Computed properties of TiHfTaGe6 (P2)

This crystal was built from TiTa2Ge6 (C222) by replacing 50% of the Ta by Hf in an ordered pattern.

Method
The DFT code relaxed the cell in r2SCAN, with the DFT code's soft PAW datasets, plane waves to 500 eV, Gaussian smearing of 0.1 eV. A copy was also relaxed with the hybrid HSE06, PBEsol and the machine-learned potential SevenNet-0.

Computing times, on virtual CPUs of a shared Intel Xeon server
Method | k-points | One run
r2SCAN | 8×8×5 | 2.3 min on 2 CPUs
PBEsol | 8×8×5 | 3.1 min on 1 CPU
r2SCAN (second run) | 8×8×5 | 2.8 min on 1 CPU
HSE06 | 8×8×5 | 2.2 min on 8 CPUs
HSE03 | 8×8×5 | 2 min on 8 CPUs
SevenNet-0 | n/a | under 1 s on 1 CPU
One run is the wall time to compute the 9-atom cell from scratch, at fixed geometry with those k-points, plus any analysis of its bands, orbitals and charges, which differs between methods.

HSE06 tends to make a metal's bands too wide and its moments too large, so a GGA is often nearer to measurement. The density of states is a broadened average over interpolated bands, and can be 20% or more from the value at the Fermi level itself.

Properties
Property | r2SCAN | HSE06 | PBEsol | SevenNet-0
Formation energy (eV/atom) | −0.342 | −0.396 | −0.466 | −0.402
Volume per atom (Å³) | 16.42 | 16.34 | 16.13 | 16.71
Bulk modulus (GPa) | n/a | n/a | 141 | 119
Density of states within 0.4 eV of E_F (states/eV per atom) | 0.30 | 0.25 | 0.32 | n/a
Shear modulus (GPa) | n/a | n/a | 107 | 46
Debye temperature from elasticity (K) | n/a | n/a | 432 | 292

It has no band gap in r2SCAN. It has none in HSE06 or HSE03 either.

Stability
At 0 K, r2SCAN finds no imaginary vibration at the zone centre. Its r2SCAN energy of mixing from TiTa2Ge6 and TiHf2Ge6 in the C222 structure is −5 meV/atom.

Structure
The crystal is monoclinic, P2 (No. 3), with a = 4.980 Å, b = 6.852 Å, c = 4.990 Å, β = 119.8°. Its sites are Ti 1a (0, 0.000, 0); Ge 2e (0.662, 0.004, 0.326), 2e (0.833, 0.328, 0.162), 2e (0.335, 0.668, 0.160); Hf 1b (0, 0.665, 1/2); Ta 1d (1/2, 0.335, 1/2).